Relaxed structures: Pt3Se4Te2

In Pt3Se4Te2, every Pt atom was replaced by Mo, Sn, W or Re. Each began in the structure of Pt3Se4Te2, and the atoms and the lattice relaxed within its symmetry.

Pt3Se4Te2 (P-3m1), relaxed in r2SCAN+rVV10 (our DFT code):
{"group": "P-3m1", "cell": {"a": 3.831, "c": 16.062}, "sites": [["Pt", "1b", 0, 0, 0.5], ["Pt", "2c", 0, 0, 0.1916], ["Se", "2d", "1/3", "2/3", 0.2722], ["Se", "2d", "1/3", "2/3", 0.5776], ["Te", "2d", "1/3", "2/3", 0.8975]]}

Pt3Se4Te2 (P-3m1), relaxed in rVV10 (our DFT code):
{"group": "P-3m1", "cell": {"a": 3.93, "c": 15.778}, "sites": [["Pt", "1b", 0, 0, 0.5], ["Pt", "2c", 0, 0, 0.1846], ["Se", "2d", "1/3", "2/3", 0.2684], ["Se", "2d", "1/3", "2/3", 0.5802], ["Te", "2d", "1/3", "2/3", 0.9065]]}

Pt3Se4Te2 (P-3m1), relaxed in LDA (VASP) (doubtful: it relaxed to a cell whose proportions differ from the given one's by over 8%):
{"group": "P-3m1", "cell": {"a": 3.852, "c": 14.603}, "sites": [["Pt", "1b", 0, 0, 0.5], ["Pt", "2c", 0, 0, 0.183], ["Se", "2d", "1/3", "2/3", 0.2698], ["Se", "2d", "1/3", "2/3", 0.5826], ["Te", "2d", "1/3", "2/3", 0.9115]]}

Pt3Se4Te2 (P-3m1), relaxed in vdW-DF2 (VASP):
{"group": "P-3m1", "cell": {"a": 3.984, "c": 17.336}, "sites": [["Pt", "1b", 0, 0, 0.5], ["Pt", "2c", 0, 0, 0.1886], ["Se", "2d", "1/3", "2/3", 0.2676], ["Se", "2d", "1/3", "2/3", 0.5759], ["Te", "2d", "1/3", "2/3", 0.8973]]}

Mo3Se4Te2 (P-3m1), unstable to distortion according to a learned potential, relaxed in r2SCAN+rVV10 (our DFT code):
{"group": "P-3m1", "cell": {"a": 3.368, "c": 20.382}, "sites": [["Mo", "1b", 0, 0, 0.5], ["Mo", "2c", 0, 0, 0.1888], ["Se", "2d", "1/3", "2/3", 0.2681], ["Se", "2d", "1/3", "2/3", 0.5811], ["Te", "2d", "1/3", "2/3", 0.9066]]}

Mo3Se4Te2 (P-3m1), unstable to distortion according to a learned potential, relaxed in rVV10 (our DFT code):
{"group": "P-3m1", "cell": {"a": 3.422, "c": 20.403}, "sites": [["Mo", "1b", 0, 0, 0.5], ["Mo", "2c", 0, 0, 0.1886], ["Se", "2d", "1/3", "2/3", 0.2693], ["Se", "2d", "1/3", "2/3", 0.5825], ["Te", "2d", "1/3", "2/3", 0.9084]]}

Mo3Se4Te2 (P-3m1), unstable to distortion according to a learned potential, relaxed in LDA (VASP):
{"group": "P-3m1", "cell": {"a": 3.297, "c": 20.047}, "sites": [["Mo", "1b", 0, 0, 0.5], ["Mo", "2c", 0, 0, 0.1916], ["Se", "2d", "1/3", "2/3", 0.2728], ["Se", "2d", "1/3", "2/3", 0.5833], ["Te", "2d", "1/3", "2/3", 0.9062]]}

Mo3Se4Te2 (P-3m1), unstable to distortion according to a learned potential, relaxed in vdW-DF2 (VASP):
{"group": "P-3m1", "cell": {"a": 3.563, "c": 20.828}, "sites": [["Mo", "1b", 0, 0, 0.5], ["Mo", "2c", 0, 0, 0.1884], ["Se", "2d", "1/3", "2/3", 0.2664], ["Se", "2d", "1/3", "2/3", 0.5796], ["Te", "2d", "1/3", "2/3", 0.9056]]}

Sn3Se4Te2 (P-3m1), relaxed in r2SCAN+rVV10 (our DFT code):
{"group": "P-3m1", "cell": {"a": 3.917, "c": 19.165}, "sites": [["Se", "2d", "1/3", "2/3", 0.2644], ["Se", "2d", "1/3", "2/3", 0.5808], ["Sn", "1b", 0, 0, 0.5], ["Sn", "2c", 0, 0, 0.1834], ["Te", "2d", "1/3", "2/3", 0.912]]}

Sn3Se4Te2 (P-3m1), relaxed in LDA (VASP) (doubtful: it relaxed to a cell whose proportions differ from the given one's by over 8%):
{"group": "P-3m1", "cell": {"a": 3.897, "c": 17.633}, "sites": [["Se", "2d", "1/3", "2/3", 0.2725], ["Se", "2d", "1/3", "2/3", 0.5885], ["Sn", "1b", 0, 0, 0.5], ["Sn", "2c", 0, 0, 0.1838], ["Te", "2d", "1/3", "2/3", 0.925]]}

Sn3Se4Te2 (P-3m1), relaxed in vdW-DF2 (VASP):
{"group": "P-3m1", "cell": {"a": 4.145, "c": 19.475}, "sites": [["Se", "2d", "1/3", "2/3", 0.2703], ["Se", "2d", "1/3", "2/3", 0.5826], ["Sn", "1b", 0, 0, 0.5], ["Sn", "2c", 0, 0, 0.1876], ["Te", "2d", "1/3", "2/3", 0.9112]]}

W3Se4Te2 (P-3m1), unstable to distortion according to a learned potential, relaxed in rVV10 (our DFT code):
{"group": "P-3m1", "cell": {"a": 3.424, "c": 20.507}, "sites": [["Se", "2d", "1/3", "2/3", 0.2684], ["Se", "2d", "1/3", "2/3", 0.582], ["Te", "2d", "1/3", "2/3", 0.9086], ["W", "1b", 0, 0, 0.5], ["W", "2c", 0, 0, 0.1877]]}

W3Se4Te2 (P-3m1), unstable to distortion according to a learned potential, relaxed in LDA (VASP):
{"group": "P-3m1", "cell": {"a": 3.297, "c": 20.334}, "sites": [["Se", "2d", "1/3", "2/3", 0.2705], ["Se", "2d", "1/3", "2/3", 0.5824], ["Te", "2d", "1/3", "2/3", 0.9067], ["W", "1b", 0, 0, 0.5], ["W", "2c", 0, 0, 0.1898]]}

W3Se4Te2 (P-3m1), unstable to distortion according to a learned potential, relaxed in vdW-DF2 (VASP):
{"group": "P-3m1", "cell": {"a": 3.577, "c": 20.871}, "sites": [["Se", "2d", "1/3", "2/3", 0.2649], ["Se", "2d", "1/3", "2/3", 0.5788], ["Te", "2d", "1/3", "2/3", 0.9056], ["W", "1b", 0, 0, 0.5], ["W", "2c", 0, 0, 0.1873]]}

Re3Se4Te2 (P-3m1), spin-polarized, unstable to distortion according to a learned potential, relaxed in rVV10 (our DFT code):
{"group": "P-3m1", "cell": {"a": 3.577, "c": 18.916}, "sites": [["Re", "1b", 0, 0, 0.5], ["Re", "2c", 0, 0, 0.1909], ["Se", "2d", "1/3", "2/3", 0.2697], ["Se", "2d", "1/3", "2/3", 0.5809], ["Te", "2d", "1/3", "2/3", 0.9068]]}

Re3Se4Te2 (P-3m1), spin-polarized, unstable to distortion according to a learned potential, relaxed in vdW-DF2 (VASP):
{"group": "P-3m1", "cell": {"a": 3.75, "c": 19.258}, "sites": [["Re", "1b", 0, 0, 0.5], ["Re", "2c", 0, 0, 0.19], ["Se", "2d", "1/3", "2/3", 0.2644], ["Se", "2d", "1/3", "2/3", 0.5773], ["Te", "2d", "1/3", "2/3", 0.9031]]}

Sn3Se4Te2 (P-3m1), held on the lattice of Pt3Se4Te2, relaxed in r2SCAN+rVV10 (our DFT code):
{"group": "P-3m1", "cell": {"a": 3.831, "c": 16.066}, "sites": [["Se", "2d", "1/3", "2/3", 0.2789], ["Se", "2d", "1/3", "2/3", 0.5935], ["Sn", "1b", 0, 0, 0.5], ["Sn", "2c", 0, 0, 0.1851], ["Te", "2d", "1/3", "2/3", 0.9275]]}

Sn3Se4Te2 (P-3m1), held on the lattice of Pt3Se4Te2, relaxed in rVV10 (our DFT code):
{"group": "P-3m1", "cell": {"a": 3.93, "c": 15.778}, "sites": [["Se", "2d", "1/3", "2/3", 0.2835], ["Se", "2d", "1/3", "2/3", 0.5966], ["Sn", "1b", 0, 0, 0.5], ["Sn", "2c", 0, 0, 0.1866], ["Te", "2d", "1/3", "2/3", 0.929]]}

Sn3Se4Te2 (P-3m1), held on the lattice of Pt3Se4Te2, relaxed in LDA (VASP) (doubtful: it relaxed to a cell whose proportions differ from the given one's by over 8%):
{"group": "P-3m1", "cell": {"a": 3.852, "c": 14.603}, "sites": [["Se", "2d", "1/3", "2/3", 0.2891], ["Se", "2d", "1/3", "2/3", 0.5989], ["Sn", "1b", 0, 0, 0.5], ["Sn", "2c", 0, 0, 0.1897], ["Te", "2d", "1/3", "2/3", 0.9289]]}

Sn3Se4Te2 (P-3m1), held on the lattice of Pt3Se4Te2, relaxed in vdW-DF2 (VASP):
{"group": "P-3m1", "cell": {"a": 3.984, "c": 17.342}, "sites": [["Se", "2d", "1/3", "2/3", 0.2785], ["Se", "2d", "1/3", "2/3", 0.5922], ["Sn", "1b", 0, 0, 0.5], ["Sn", "2c", 0, 0, 0.1866], ["Te", "2d", "1/3", "2/3", 0.9281]]}
